Relaxed structures: CaY2SnN

One point defect at a time was put into CaY2SnN: Y-on-Ca antisite; N interstitial; B interstitial. The perfect cell has 30 atoms. Its lattice was held, and the atoms relaxed.

CaY2SnN (P4/mmm), relaxed in PBEsol:
{"group": "P4/mmm", "cell": {"a": 4.747, "c": 4.787}, "sites": [["Ca", "1a", 0, 0, 0], ["N", "1b", 0, 0, 0.5], ["Sn", "1c", 0.5, 0.5, 0], ["Y", "2e", 0, 0.5, 0.5]]}

CaY2SnN (P4/mmm), relaxed in r2SCAN+D3(BJ):
{"group": "P4/mmm", "cell": {"a": 4.77, "c": 4.811}, "sites": [["Ca", "1a", 0, 0, 0], ["N", "1b", 0, 0, 0.5], ["Sn", "1c", 0.5, 0.5, 0], ["Y", "2e", 0, 0.5, 0.5]]}

A neutral Y-on-Ca antisite in CaY2SnN (P4/mmm), 30-atom cell, relaxed in r2SCAN:
{"group": "C2/m", "cell": {"a": 13.623, "b": 9.583, "c": 10.803, "beta": 108.97}, "sites": [["Ca", "2b", 0, 0.5, 0], ["Ca", "4i", 0.1673, 0, 0.6683], ["Ca", "4i", 0.1675, 0.5, 0.667], ["N", "4i", 0.0822, 0, 0.8361], ["N", "4i", 0.0834, 0.5, 0.8331], ["N", "4i", 0.25, 0.5, 0.4993], ["Sn", "4h", 0, 0.25, 0.5], ["Sn", "8j", 0.1657, 0.2486, 0.1658], ["Y", "2a", 0, 0, 0], ["Y", "4f", 0.25, 0.25, 0.5], ["Y", "4i", 0.0832, 0, 0.3351], ["Y", "4i", 0.0832, 0.5, 0.3333], ["Y", "4i", 0.2491, 0.5, 0.0002], ["Y", "8j", 0.0836, 0.2506, 0.8324]]}

A neutral Y-on-Ca antisite in CaY2SnN (P4/mmm), 30-atom cell, relaxed in PBEsol:
{"group": "C2/m", "cell": {"a": 13.482, "b": 9.493, "c": 10.685, "beta": 108.87}, "sites": [["Ca", "2b", 0, 0.5, 0], ["Ca", "4i", 0.1673, 0, 0.6682], ["Ca", "4i", 0.1674, 0.5, 0.667], ["N", "4i", 0.0824, 0, 0.8356], ["N", "4i", 0.0833, 0.5, 0.8331], ["N", "4i", 0.2499, 0.5, 0.4994], ["Sn", "4h", 0, 0.2501, 0.5], ["Sn", "8j", 0.1655, 0.2484, 0.1657], ["Y", "2a", 0, 0, 0], ["Y", "4f", 0.25, 0.25, 0.5], ["Y", "4i", 0.083, 0, 0.335], ["Y", "4i", 0.0831, 0.5, 0.3335], ["Y", "4i", 0.2493, 0.5, 0.0002], ["Y", "8j", 0.0836, 0.2505, 0.8326]]}

A neutral N interstitial in CaY2SnN (P4/mmm), 30-atom cell, relaxed in r2SCAN:
{"group": "C2/m", "cell": {"a": 13.623, "b": 9.583, "c": 10.803, "beta": 108.97}, "sites": [["Ca", "4f", 0.25, 0.25, 0.5], ["Ca", "8j", 0.082, 0.2491, 0.8335], ["N", "2d", 0, 0.5, 0.5], ["N", "4g", 0, 0.2499, 0], ["N", "8j", 0.1657, 0.2502, 0.667], ["Sn", "4i", 0.0839, 0, 0.3334], ["Sn", "4i", 0.0914, 0.5, 0.3196], ["Sn", "4i", 0.2486, 0, 0.0018], ["Y", "2a", 0, 0, 0], ["Y", "2b", 0, 0.5, 0], ["Y", "4h", 0, 0.2607, 0.5], ["Y", "4i", 0.1608, 0.5, 0.6608], ["Y", "4i", 0.1639, 0, 0.6661], ["Y", "8j", 0.1686, 0.2506, 0.1654]]}

A neutral N interstitial in CaY2SnN (P4/mmm), 30-atom cell, relaxed in PBEsol:
{"group": "C2/m", "cell": {"a": 13.482, "b": 9.493, "c": 10.685, "beta": 108.87}, "sites": [["Ca", "4f", 0.25, 0.25, 0.5], ["Ca", "8j", 0.0822, 0.249, 0.8334], ["N", "2d", 0, 0.5, 0.5], ["N", "4g", 0, 0.25, 0], ["N", "8j", 0.1662, 0.2497, 0.6672], ["Sn", "4i", 0.0837, 0, 0.3332], ["Sn", "4i", 0.0901, 0.5, 0.3215], ["Sn", "4i", 0.2489, 0, 0.0013], ["Y", "2a", 0, 0, 0], ["Y", "2b", 0, 0.5, 0], ["Y", "4h", 0, 0.2594, 0.5], ["Y", "4i", 0.1614, 0.5, 0.6614], ["Y", "4i", 0.1642, 0, 0.6662], ["Y", "8j", 0.1685, 0.2503, 0.1653]]}

A neutral B interstitial in CaY2SnN (P4/mmm), 30-atom cell, relaxed in r2SCAN:
{"group": "C2/m", "cell": {"a": 13.623, "b": 9.583, "c": 10.803, "beta": 108.97}, "sites": [["B", "2d", 0, 0.5, 0.5], ["Ca", "4f", 0.25, 0.25, 0.5], ["Ca", "8j", 0.0843, 0.2494, 0.8337], ["N", "4g", 0, 0.25, 0], ["N", "8j", 0.17, 0.2456, 0.6698], ["Sn", "4i", 0.0823, 0, 0.3309], ["Sn", "4i", 0.0849, 0.5, 0.3283], ["Sn", "4i", 0.2489, 0, 0.0001], ["Y", "2a", 0, 0, 0], ["Y", "2b", 0, 0.5, 0], ["Y", "4h", 0, 0.2477, 0.5], ["Y", "4i", 0.1687, 0, 0.6675], ["Y", "4i", 0.1691, 0.5, 0.6687], ["Y", "8j", 0.1656, 0.2518, 0.1673]]}

A neutral B interstitial in CaY2SnN (P4/mmm), 30-atom cell, relaxed in PBEsol:
{"group": "C2/m", "cell": {"a": 13.482, "b": 9.493, "c": 10.685, "beta": 108.87}, "sites": [["B", "2d", 0, 0.5, 0.5], ["Ca", "4f", 0.25, 0.25, 0.5], ["Ca", "8j", 0.0844, 0.2493, 0.8337], ["N", "4g", 0, 0.2499, 0], ["N", "8j", 0.1699, 0.2459, 0.6696], ["Sn", "4i", 0.0822, 0, 0.3308], ["Sn", "4i", 0.0841, 0.5, 0.3301], ["Sn", "4i", 0.2491, 0, 0.9997], ["Y", "2a", 0, 0, 0], ["Y", "2b", 0, 0.5, 0], ["Y", "4h", 0, 0.2461, 0.5], ["Y", "4i", 0.1687, 0, 0.6672], ["Y", "4i", 0.1701, 0.5, 0.6698], ["Y", "8j", 0.1655, 0.2516, 0.1672]]}

A neutral B interstitial in CaY2SnN (P4/mmm), 30-atom cell, relaxed in r2SCAN+D3(BJ):
{"group": "C2/m", "cell": {"a": 13.55, "b": 9.541, "c": 10.74, "beta": 108.87}, "sites": [["B", "2d", 0, 0.5, 0.5], ["Ca", "4f", 0.25, 0.25, 0.5], ["Ca", "8j", 0.0843, 0.2494, 0.8337], ["N", "4g", 0, 0.25, 0], ["N", "8j", 0.1699, 0.2457, 0.6697], ["Sn", "4i", 0.0822, 0, 0.3309], ["Sn", "4i", 0.0848, 0.5, 0.3286], ["Sn", "4i", 0.2489, 0, 0], ["Y", "2a", 0, 0, 0], ["Y", "2b", 0, 0.5, 0], ["Y", "4h", 0, 0.2472, 0.5], ["Y", "4i", 0.1687, 0, 0.6674], ["Y", "4i", 0.1695, 0.5, 0.669], ["Y", "8j", 0.1655, 0.2518, 0.1672]]}
